Relaxed structures: La2YLuO6

In La2YLuO6, every Y atom was replaced by Al or Sc. Each began in the structure of La2YLuO6, and the atoms and the lattice relaxed within its symmetry.

La2YLuO6 (Pm), relaxed in PBE (Quantum ESPRESSO):
{"group": "Pm", "cell": {"a": 6.225, "b": 3.89, "c": 6.346, "beta": 93.49}, "sites": [["La", "1a", 0.7487, 0, 0.6842], ["La", "1b", 0.8369, 0.5, 0.1812], ["Lu", "1a", 0.3136, 0, 0.3022], ["O", "1a", 0.0162, 0, 0.9859], ["O", "1a", 0.3403, 0, 0.6355], ["O", "1a", 0.6476, 0, 0.3038], ["O", "1b", 0.271, 0.5, 0.1786], ["O", "1b", 0.6122, 0.5, 0.8641], ["O", "1b", 0.9615, 0.5, 0.5552], ["Y", "1b", 0.2519, 0.5, 0.8093]]}

La2AlLuO6 (Pm), relaxed in PBE (Quantum ESPRESSO):
{"group": "Pm", "cell": {"a": 5.649, "b": 3.932, "c": 7.395, "beta": 112.24}, "sites": [["Al", "1b", 0.3318, 0.5, 0.7236], ["La", "1a", 0.9215, 0, 0.823], ["La", "1b", 0.6732, 0.5, 0.1799], ["Lu", "1a", 0.2397, 0, 0.3918], ["O", "1a", 0.2963, 0, 0.6985], ["O", "1a", 0.5826, 0, 0.3509], ["O", "1a", 0.9109, 0, 0.1342], ["O", "1b", 0.1435, 0.5, 0.4543], ["O", "1b", 0.2278, 0.5, 0.927], ["O", "1b", 0.6728, 0.5, 0.8169]]}

La2ScLuO6 (Pm), held on the lattice of La2YLuO6, relaxed in PBE (Quantum ESPRESSO):
{"group": "Pm", "cell": {"a": 6.226, "b": 3.888, "c": 6.348, "beta": 93.45}, "sites": [["La", "1a", 0.8528, 0, 0.6874], ["La", "1b", 0.7416, 0.5, 0.1895], ["Lu", "1a", 0.2474, 0, 0.2966], ["O", "1a", 0.2666, 0, 0.6949], ["O", "1a", 0.5939, 0, 0.3701], ["O", "1a", 0.9518, 0, 0.071], ["O", "1b", 0.0274, 0.5, 0.4789], ["O", "1b", 0.3316, 0.5, 0.1162], ["O", "1b", 0.6538, 0.5, 0.8019], ["Sc", "1b", 0.3332, 0.5, 0.7935]]}
